Relaxed structures: Ti8Si5Ge3

One point defect at a time was put into Ti8Si5Ge3: Si vacancy (site 4 of 4); Ge vacancy (site 1 of 2). The perfect cell has 32 atoms. Its lattice was held, and the atoms relaxed.

A neutral Si vacancy (site 4 of 4) in Ti8Si5Ge3 (P2/m), 32-atom cell, relaxed in PBEsol:
{"group": "C2/m", "cell": {"a": 8.652, "b": 7.231, "c": 15.389, "beta": 101.93}, "sites": [["Ge", "4g", 0, 0.2494, 0], ["Ge", "4i", 0.1113, 0, 0.7451], ["Ge", "4i", 0.1122, 0.5, 0.7462], ["Si", "2d", 0, 0.5, 0.5], ["Si", "4f", 0.25, 0.25, 0.5], ["Si", "4i", 0.2485, 0, 0], ["Si", "8j", 0.1373, 0.2508, 0.2538], ["Ti", "4i", 0.0668, 0, 0.1282], ["Ti", "4i", 0.0669, 0.5, 0.1271], ["Ti", "4i", 0.2034, 0.5, 0.3793], ["Ti", "4i", 0.204, 0, 0.3793], ["Ti", "8j", 0.0442, 0.249, 0.6172], ["Ti", "8j", 0.1855, 0.2498, 0.8751]]}

A neutral Ge vacancy (site 1 of 2) in Ti8Si5Ge3 (P2/m), 32-atom cell, relaxed in PBEsol:
{"group": "C2/m", "cell": {"a": 8.652, "b": 7.231, "c": 15.389, "beta": 101.93}, "sites": [["Ge", "2b", 0, 0.5, 0], ["Ge", "8j", 0.1348, 0.2507, 0.7516], ["Si", "4e", 0.25, 0.25, 0], ["Si", "4h", 0, 0.2492, 0.5], ["Si", "4i", 0.1095, 0, 0.2462], ["Si", "4i", 0.1124, 0.5, 0.2473], ["Si", "4i", 0.249, 0, 0.5], ["Ti", "4i", 0.0605, 0.5, 0.6211], ["Ti", "4i", 0.0611, 0, 0.6222], ["Ti", "4i", 0.2019, 0, 0.8799], ["Ti", "4i", 0.2041, 0.5, 0.8796], ["Ti", "8j", 0.0487, 0.2482, 0.1217], ["Ti", "8j", 0.1863, 0.2495, 0.3752]]}
